Relaxed structures: Y3ZrAs4

In Y3ZrAs4, one As atom in 16 (next to 4 Y and 2 Zr) was replaced by P, Sb or Bi. All runs used one cell of 32 atoms, in which the atoms and the lattice relaxed.

Y3ZrAs4 (Cmmm), relaxed in HISS:
{"group": "Cmmm", "cell": {"a": 8.078, "b": 11.381, "c": 4.021}, "sites": [["As", "4h", 0.2391, 0.5, 0.5], ["As", "4i", 0, 0.256, 0], ["Y", "2a", 0, 0, 0], ["Y", "4f", 0.25, 0.25, 0.5], ["Zr", "2b", 0, 0.5, 0]]}

P substituting for As (next to 4 Y and 2 Zr) in Y3ZrAs4 (Cmmm), 1 in 16, relaxed in r2SCAN:
{"group": "Imm2", "cell": {"a": 11.403, "b": 16.118, "c": 8.093}, "sites": [["As", "2a", 0, 0, 0.2603], ["As", "2a", 0, 0, 0.7396], ["As", "2b", 0, 0.5, 0.74], ["As", "4d", 0, 0.2502, 0.2604], ["As", "4d", 0, 0.2512, 0.7393], ["As", "8e", 0.2443, 0.3751, 0.4997], ["As", "8e", 0.2444, 0.125, 0.5002], ["P", "2b", 0, 0.5, 0.2615], ["Y", "4c", 0.2472, 0.5, 0.2503], ["Y", "4c", 0.2499, 0, 0.2501], ["Y", "4d", 0, 0.1253, 0.999], ["Y", "4d", 0, 0.3765, 0.0037], ["Y", "8e", 0.2497, 0.2501, 0.7499], ["Zr", "4d", 0, 0.1253, 0.5011], ["Zr", "4d", 0, 0.378, 0.4958]]}

P substituting for As (next to 4 Y and 2 Zr) in Y3ZrAs4 (Cmmm), 1 in 16, relaxed in PBEsol:
{"group": "Imm2", "cell": {"a": 11.263, "b": 15.914, "c": 7.999}, "sites": [["As", "2a", 0, 0, 0.2597], ["As", "2b", 0, 0.5, 0.26], ["As", "2b", 0, 0.5, 0.7399], ["As", "4d", 0, 0.2486, 0.2606], ["As", "4d", 0, 0.2498, 0.7398], ["As", "8e", 0.2445, 0.1249, 0.5003], ["As", "8e", 0.2445, 0.375, 0.4998], ["P", "2a", 0, 0, 0.7388], ["Y", "4c", 0.247, 0, 0.7497], ["Y", "4c", 0.2499, 0.5, 0.75], ["Y", "4d", 0, 0.1233, 0.996], ["Y", "4d", 0, 0.3746, 0.001], ["Y", "8e", 0.2497, 0.2499, 0.2501], ["Zr", "4d", 0, 0.122, 0.5044], ["Zr", "4d", 0, 0.3747, 0.4989]]}

P substituting for As (next to 4 Y and 2 Zr) in Y3ZrAs4 (Cmmm), 1 in 16, relaxed in HSE06:
{"group": "Imm2", "cell": {"a": 11.367, "b": 16.064, "c": 8.07}, "sites": [["As", "2a", 0, 0, 0.2607], ["As", "2a", 0, 0, 0.7393], ["As", "2b", 0, 0.5, 0.7397], ["As", "4d", 0, 0.2502, 0.2607], ["As", "4d", 0, 0.2513, 0.7388], ["As", "8e", 0.2441, 0.3751, 0.4997], ["As", "8e", 0.2442, 0.125, 0.5002], ["P", "2b", 0, 0.5, 0.2618], ["Y", "4c", 0.2471, 0.5, 0.2503], ["Y", "4c", 0.2499, 0, 0.25], ["Y", "4d", 0, 0.1253, 0.9989], ["Y", "4d", 0, 0.3766, 0.0039], ["Y", "8e", 0.2497, 0.2501, 0.7499], ["Zr", "4d", 0, 0.1253, 0.5011], ["Zr", "4d", 0, 0.378, 0.4957]]}

P substituting for As (next to 4 Y and 2 Zr) in Y3ZrAs4 (Cmmm), 1 in 16, relaxed in HISS:
{"group": "Imm2", "cell": {"a": 11.362, "b": 16.056, "c": 8.065}, "sites": [["As", "2a", 0, 0, 0.2604], ["As", "2b", 0, 0.5, 0.2609], ["As", "2b", 0, 0.5, 0.7391], ["As", "4d", 0, 0.2488, 0.2613], ["As", "4d", 0, 0.2498, 0.7391], ["As", "8e", 0.244, 0.1249, 0.5003], ["As", "8e", 0.2441, 0.375, 0.4998], ["P", "2a", 0, 0, 0.738], ["Y", "4c", 0.2472, 0, 0.7497], ["Y", "4c", 0.2499, 0.5, 0.75], ["Y", "4d", 0, 0.1235, 0.9961], ["Y", "4d", 0, 0.3747, 0.0011], ["Y", "8e", 0.2497, 0.2499, 0.2501], ["Zr", "4d", 0, 0.122, 0.5041], ["Zr", "4d", 0, 0.3747, 0.4989]]}

Sb substituting for As (next to 4 Y and 2 Zr) in Y3ZrAs4 (Cmmm), 1 in 16, relaxed in r2SCAN:
{"group": "Imm2", "cell": {"a": 11.477, "b": 16.212, "c": 8.14}, "sites": [["As", "2a", 0, 0, 0.261], ["As", "2b", 0, 0.5, 0.2604], ["As", "2b", 0, 0.5, 0.7394], ["As", "4d", 0, 0.2504, 0.7397], ["As", "4d", 0, 0.2532, 0.2593], ["As", "8e", 0.2439, 0.3749, 0.5006], ["As", "8e", 0.2445, 0.1252, 0.4992], ["Sb", "2a", 0, 0, 0.7399], ["Y", "4c", 0.2429, 0.5, 0.2508], ["Y", "4c", 0.2497, 0, 0.2501], ["Y", "4d", 0, 0.1285, 0.0084], ["Y", "4d", 0, 0.3756, 0.9974], ["Y", "8e", 0.2493, 0.2497, 0.7499], ["Zr", "4d", 0, 0.1307, 0.4922], ["Zr", "4d", 0, 0.3754, 0.5022]]}

Sb substituting for As (next to 4 Y and 2 Zr) in Y3ZrAs4 (Cmmm), 1 in 16, relaxed in PBEsol:
{"group": "Imm2", "cell": {"a": 11.334, "b": 16.006, "c": 8.045}, "sites": [["As", "2a", 0, 0, 0.2604], ["As", "2a", 0, 0, 0.7397], ["As", "2b", 0, 0.5, 0.7389], ["As", "4d", 0, 0.2464, 0.7411], ["As", "4d", 0, 0.2496, 0.2599], ["As", "8e", 0.2442, 0.1251, 0.4995], ["As", "8e", 0.2445, 0.3748, 0.5006], ["Sb", "2b", 0, 0.5, 0.2601], ["Y", "4c", 0.2429, 0, 0.7492], ["Y", "4c", 0.2497, 0.5, 0.7499], ["Y", "4d", 0, 0.1243, 0.0026], ["Y", "4d", 0, 0.3714, 0.9914], ["Y", "8e", 0.2494, 0.2502, 0.2501], ["Zr", "4d", 0, 0.1245, 0.4978], ["Zr", "4d", 0, 0.369, 0.5082]]}

Sb substituting for As (next to 4 Y and 2 Zr) in Y3ZrAs4 (Cmmm), 1 in 16, relaxed in HSE06:
{"group": "Imm2", "cell": {"a": 11.441, "b": 16.158, "c": 8.117}, "sites": [["As", "2a", 0, 0, 0.2616], ["As", "2b", 0, 0.5, 0.2608], ["As", "2b", 0, 0.5, 0.739], ["As", "4d", 0, 0.2504, 0.7393], ["As", "4d", 0, 0.2533, 0.2595], ["As", "8e", 0.2437, 0.3749, 0.5006], ["As", "8e", 0.2442, 0.1252, 0.4993], ["Sb", "2a", 0, 0, 0.7394], ["Y", "4c", 0.243, 0.5, 0.2508], ["Y", "4c", 0.2497, 0, 0.2501], ["Y", "4d", 0, 0.1284, 0.0084], ["Y", "4d", 0, 0.3756, 0.9973], ["Y", "8e", 0.2493, 0.2497, 0.7499], ["Zr", "4d", 0, 0.1308, 0.4921], ["Zr", "4d", 0, 0.3754, 0.5023]]}

Sb substituting for As (next to 4 Y and 2 Zr) in Y3ZrAs4 (Cmmm), 1 in 16, relaxed in HISS:
{"group": "Imm2", "cell": {"a": 11.436, "b": 16.149, "c": 8.112}, "sites": [["As", "2a", 0, 0, 0.2618], ["As", "2b", 0, 0.5, 0.2609], ["As", "2b", 0, 0.5, 0.7389], ["As", "4d", 0, 0.2504, 0.7391], ["As", "4d", 0, 0.2532, 0.2597], ["As", "8e", 0.2436, 0.3749, 0.5006], ["As", "8e", 0.2442, 0.1253, 0.4993], ["Sb", "2a", 0, 0, 0.7394], ["Y", "4c", 0.2431, 0.5, 0.2508], ["Y", "4c", 0.2497, 0, 0.2501], ["Y", "4d", 0, 0.1283, 0.0084], ["Y", "4d", 0, 0.3756, 0.9973], ["Y", "8e", 0.2493, 0.2497, 0.7499], ["Zr", "4d", 0, 0.1308, 0.4923], ["Zr", "4d", 0, 0.3754, 0.5023]]}

Bi substituting for As (next to 4 Y and 2 Zr) in Y3ZrAs4 (Cmmm), 1 in 16, relaxed in r2SCAN:
{"group": "Imm2", "cell": {"a": 11.493, "b": 16.233, "c": 8.152}, "sites": [["As", "2a", 0, 0, 0.2607], ["As", "2a", 0, 0, 0.7397], ["As", "2b", 0, 0.5, 0.7386], ["As", "4d", 0, 0.2457, 0.7411], ["As", "4d", 0, 0.2495, 0.2604], ["As", "8e", 0.2439, 0.1251, 0.4993], ["As", "8e", 0.2445, 0.3747, 0.501], ["Bi", "2b", 0, 0.5, 0.2595], ["Y", "4c", 0.241, 0, 0.749], ["Y", "4c", 0.2495, 0.5, 0.7498], ["Y", "4d", 0, 0.1242, 0.0035], ["Y", "4d", 0, 0.3704, 0.9888], ["Y", "8e", 0.249, 0.2504, 0.2502], ["Zr", "4d", 0, 0.1243, 0.4971], ["Zr", "4d", 0, 0.3671, 0.5103]]}

Bi substituting for As (next to 4 Y and 2 Zr) in Y3ZrAs4 (Cmmm), 1 in 16, relaxed in PBEsol:
{"group": "Imm2", "cell": {"a": 11.351, "b": 16.028, "c": 8.057}, "sites": [["As", "2a", 0, 0, 0.2616], ["As", "2b", 0, 0.5, 0.2604], ["As", "2b", 0, 0.5, 0.7395], ["As", "4d", 0, 0.2505, 0.7401], ["As", "4d", 0, 0.2549, 0.2585], ["As", "8e", 0.2442, 0.375, 0.5006], ["As", "8e", 0.2444, 0.1252, 0.4993], ["Bi", "2a", 0, 0, 0.7404], ["Y", "4c", 0.2408, 0.5, 0.251], ["Y", "4c", 0.2495, 0, 0.2501], ["Y", "4d", 0, 0.13, 0.0115], ["Y", "4d", 0, 0.376, 0.9964], ["Y", "8e", 0.2491, 0.2497, 0.7498], ["Zr", "4d", 0, 0.1332, 0.4891], ["Zr", "4d", 0, 0.3758, 0.5029]]}

Bi substituting for As (next to 4 Y and 2 Zr) in Y3ZrAs4 (Cmmm), 1 in 16, relaxed in HSE06:
{"group": "Imm2", "cell": {"a": 11.457, "b": 16.179, "c": 8.129}, "sites": [["As", "2a", 0, 0, 0.2621], ["As", "2b", 0, 0.5, 0.2608], ["As", "2b", 0, 0.5, 0.739], ["As", "4d", 0, 0.2505, 0.7393], ["As", "4d", 0, 0.2544, 0.2592], ["As", "8e", 0.2437, 0.3749, 0.5007], ["As", "8e", 0.2442, 0.1253, 0.4991], ["Bi", "2a", 0, 0, 0.74], ["Y", "4c", 0.2411, 0.5, 0.251], ["Y", "4c", 0.2495, 0, 0.2502], ["Y", "4d", 0, 0.1296, 0.0112], ["Y", "4d", 0, 0.3759, 0.9964], ["Y", "8e", 0.249, 0.2496, 0.7498], ["Zr", "4d", 0, 0.133, 0.4897], ["Zr", "4d", 0, 0.3757, 0.503]]}

Bi substituting for As (next to 4 Y and 2 Zr) in Y3ZrAs4 (Cmmm), 1 in 16, relaxed in HISS:
{"group": "Imm2", "cell": {"a": 11.452, "b": 16.17, "c": 8.123}, "sites": [["As", "2a", 0, 0, 0.2611], ["As", "2a", 0, 0, 0.7392], ["As", "2b", 0, 0.5, 0.7378], ["As", "4d", 0, 0.2458, 0.7407], ["As", "4d", 0, 0.2495, 0.2609], ["As", "8e", 0.2435, 0.1251, 0.4993], ["As", "8e", 0.2442, 0.3747, 0.501], ["Bi", "2b", 0, 0.5, 0.26], ["Y", "4c", 0.2412, 0, 0.749], ["Y", "4c", 0.2495, 0.5, 0.7499], ["Y", "4d", 0, 0.1242, 0.0037], ["Y", "4d", 0, 0.3705, 0.9889], ["Y", "8e", 0.249, 0.2504, 0.2502], ["Zr", "4d", 0, 0.1243, 0.497], ["Zr", "4d", 0, 0.3672, 0.5101]]}
